Relaxed structures: Ni3Se2

Films of Ni3Se2 with (0001) faces were cut to different thicknesses. Each has the bulk's composition, and bare surfaces. The in-plane lattice was held at the bulk's, and all atoms relaxed.

Ni3Se2 (R32), relaxed in r2SCAN:
{"group": "R32", "cell": {"a": 5.978, "c": 7.203}, "sites": [["Ni", "9d", 0, 0.2473, 0], ["Se", "6c", 0, 0, 0.2574]]}

The (0001) surface of Ni3Se2 (R32), 4.7 Å film, relaxed in r2SCAN:
10
Lattice="5.9788 0 0 -2.9894 5.1778 0 0 0 16.4147" pbc="T T F"
Se 0 0 6.33
Ni 2.123 0.54 7.113
Ni 4.45 1.569 7.113
Ni 2.395 3.069 7.113
Se 0 3.452 7.467
Se 2.989 1.726 8.947
Ni -0.594 2.109 9.302
Ni 1.46 3.609 9.302
Ni -0.866 4.638 9.302
Se 0 0 10.085

The (0001) surface of Ni3Se2 (R32), 4.7 Å film, relaxed in PBEsol:
10
Lattice="5.9375 0 0 -2.9687 5.142 0 0 0 16.4147" pbc="T T F"
Se 0 0 6.394
Ni 2.11 0.539 7.13
Ni 4.415 1.558 7.13
Ni 2.381 3.045 7.13
Se 0 3.428 7.432
Se 2.969 1.714 8.983
Ni -0.588 2.097 9.285
Ni 1.447 3.584 9.285
Ni -0.859 4.603 9.285
Se 0 0 10.021

The (0001) surface of Ni3Se2 (R32), 9.5 Å film, relaxed in r2SCAN:
20
Lattice="5.9788 0 0 -2.9894 5.1778 0 0 0 21.1615" pbc="T T F"
Se 0 0 6.372
Ni 2.167 0.495 7.073
Ni 4.467 1.63 7.073
Ni 2.334 3.054 7.073
Se 0 3.452 7.451
Se 2.989 1.726 8.849
Ni -0.713 2.18 9.387
Ni 1.458 3.47 9.387
Ni -0.745 4.706 9.387
Se 0 0 9.923
Se 0 3.452 11.238
Ni -0.713 1.272 11.775
Ni 2.245 3.924 11.775
Ni -1.531 5.16 11.775
Se 2.989 1.726 12.312
Se 0 0 13.711
Ni 2.334 0.398 14.089
Ni 4.467 1.822 14.089
Ni 2.167 2.957 14.089
Se 0 3.452 14.79

The (0001) surface of Ni3Se2 (R32), 9.5 Å film, relaxed in PBEsol:
20
Lattice="5.9375 0 0 -2.9687 5.142 0 0 0 21.1615" pbc="T T F"
Se 0 0 6.453
Ni 2.151 0.492 7.113
Ni 4.436 1.617 7.113
Ni 2.32 3.033 7.113
Se 0 3.428 7.467
Se 2.969 1.714 8.898
Ni -0.708 2.165 9.4
Ni 1.448 3.446 9.4
Ni -0.74 4.672 9.4
Se 0 0 9.908
Se 0 3.428 11.254
Ni -0.708 1.263 11.762
Ni 2.229 3.898 11.762
Ni -1.521 5.123 11.762
Se 2.969 1.714 12.264
Se 0 0 13.695
Ni 2.32 0.395 14.049
Ni 4.436 1.811 14.049
Ni 2.151 2.936 14.049
Se 0 3.428 14.709

The (0001) surface of Ni3Se2 (R32), 14.2 Å film, relaxed in r2SCAN:
30
Lattice="5.9788 0 0 -2.9894 5.1778 0 0 0 25.9084" pbc="T T F"
Se 0 0 6.334
Ni 2.164 0.492 7.046
Ni 4.471 1.628 7.046
Ni 2.333 3.058 7.046
Se 0 3.452 7.425
Se 2.989 1.726 8.819
Ni -0.717 2.182 9.363
Ni 1.458 3.466 9.363
Ni -0.741 4.708 9.363
Se 0 0 9.903
Se 0 3.452 11.217
Ni -0.736 1.281 11.755
Ni 2.248 3.901 11.755
Ni -1.513 5.175 11.755
Se 2.989 1.726 12.298
Se 0 0 13.61
Ni 2.254 0.445 14.153
Ni 4.466 1.729 14.153
Ni 2.248 3.003 14.153
Se 0 3.452 14.692
Se 2.989 1.726 16.005
Ni -0.741 2.196 16.545
Ni 1.458 3.438 16.545
Ni -0.717 4.722 16.545
Se 0 0 17.089
Se 0 3.452 18.484
Ni 1.482 0.098 18.862
Ni 5.153 1.234 18.862
Ni 2.333 3.846 18.862
Se 2.989 1.726 19.574

The (0001) surface of Ni3Se2 (R32), 14.2 Å film, relaxed in PBEsol:
30
Lattice="5.9375 0 0 -2.9687 5.142 0 0 0 25.9084" pbc="T T F"
Se 0 0 6.439
Ni 2.146 0.488 7.115
Ni 4.441 1.615 7.115
Ni 2.318 3.039 7.115
Se 0 3.428 7.468
Se 2.969 1.714 8.896
Ni -0.713 2.167 9.403
Ni 1.449 3.441 9.403
Ni -0.736 4.676 9.403
Se 0 0 9.916
Se 0 3.428 11.256
Ni -0.729 1.271 11.768
Ni 2.232 3.875 11.768
Ni -1.503 5.138 11.768
Se 2.969 1.714 12.287
Se 0 0 13.621
Ni 2.24 0.443 14.14
Ni 4.434 1.718 14.14
Ni 2.232 2.981 14.14
Se 0 3.428 14.652
Se 2.969 1.714 15.993
Ni -0.736 2.18 16.506
Ni 1.449 3.415 16.506
Ni -0.713 4.689 16.506
Se 0 0 17.012
Se 0 3.428 18.441
Ni 1.473 0.099 18.793
Ni 5.115 1.226 18.793
Ni 2.318 3.817 18.793
Se 2.969 1.714 19.469

The (0001) surface of Ni3Se2 (R32), 19.0 Å film, relaxed in r2SCAN:
40
Lattice="5.9788 0 0 -2.9894 5.1778 0 0 0 30.6552" pbc="T T F"
Se 0 0 6.307
Ni 2.163 0.491 7.019
Ni 4.472 1.628 7.019
Ni 2.333 3.059 7.019
Se 0 3.452 7.399
Se 2.989 1.726 8.792
Ni -0.717 2.182 9.333
Ni 1.458 3.465 9.333
Ni -0.741 4.708 9.333
Se 0 0 9.88
Se 0 3.452 11.19
Ni -0.736 1.282 11.728
Ni 2.248 3.899 11.728
Ni -1.511 5.175 11.728
Se 2.989 1.726 12.274
Se 0 0 13.581
Ni 2.251 0.444 14.129
Ni 4.468 1.728 14.129
Ni 2.249 3.006 14.129
Se 0 3.452 14.675
Se 2.989 1.726 15.981
Ni -0.741 2.172 16.527
Ni 1.479 3.45 16.527
Ni -0.738 4.733 16.527
Se 0 0 17.074
Se 0 3.452 18.381
Ni 1.478 0.003 18.927
Ni 5.237 1.279 18.927
Ni 2.253 3.896 18.927
Se 2.989 1.726 19.465
Se 0 0 20.776
Ni 2.249 0.47 21.322
Ni 4.448 1.713 21.322
Ni 2.272 2.995 21.322
Se 0 3.452 21.863
Se 2.989 1.726 23.257
Ni -0.656 2.119 23.636
Ni 1.482 3.55 23.636
Ni -0.826 4.687 23.636
Se 0 0 24.348

The (0001) surface of Ni3Se2 (R32), 19.0 Å film, relaxed in PBEsol:
40
Lattice="5.9375 0 0 -2.9687 5.142 0 0 0 30.6552" pbc="T T F"
Se 0 0 6.435
Ni 2.146 0.489 7.112
Ni 4.441 1.614 7.112
Ni 2.319 3.039 7.112
Se 0 3.428 7.468
Se 2.969 1.714 8.894
Ni -0.713 2.167 9.399
Ni 1.448 3.441 9.399
Ni -0.735 4.676 9.399
Se 0 0 9.918
Se 0 3.428 11.257
Ni -0.73 1.272 11.767
Ni 2.232 3.873 11.767
Ni -1.502 5.139 11.767
Se 2.969 1.714 12.289
Se 0 0 13.62
Ni 2.237 0.441 14.141
Ni 4.437 1.716 14.141
Ni 2.233 2.984 14.141
Se 0 3.428 14.664
Se 2.969 1.714 15.992
Ni -0.736 2.158 16.514
Ni 1.468 3.426 16.514
Ni -0.732 4.701 16.514
Se 0 0 17.036
Se 0 3.428 18.367
Ni 1.467 0.003 18.888
Ni 5.201 1.269 18.888
Ni 2.238 3.87 18.888
Se 2.969 1.714 19.399
Se 0 0 20.737
Ni 2.233 0.466 21.256
Ni 4.417 1.701 21.256
Ni 2.256 2.975 21.256
Se 0 3.428 21.761
Se 2.969 1.714 23.187
Ni -0.65 2.103 23.543
Ni 1.472 3.528 23.543
Ni -0.823 4.653 23.543
Se 0 0 24.221
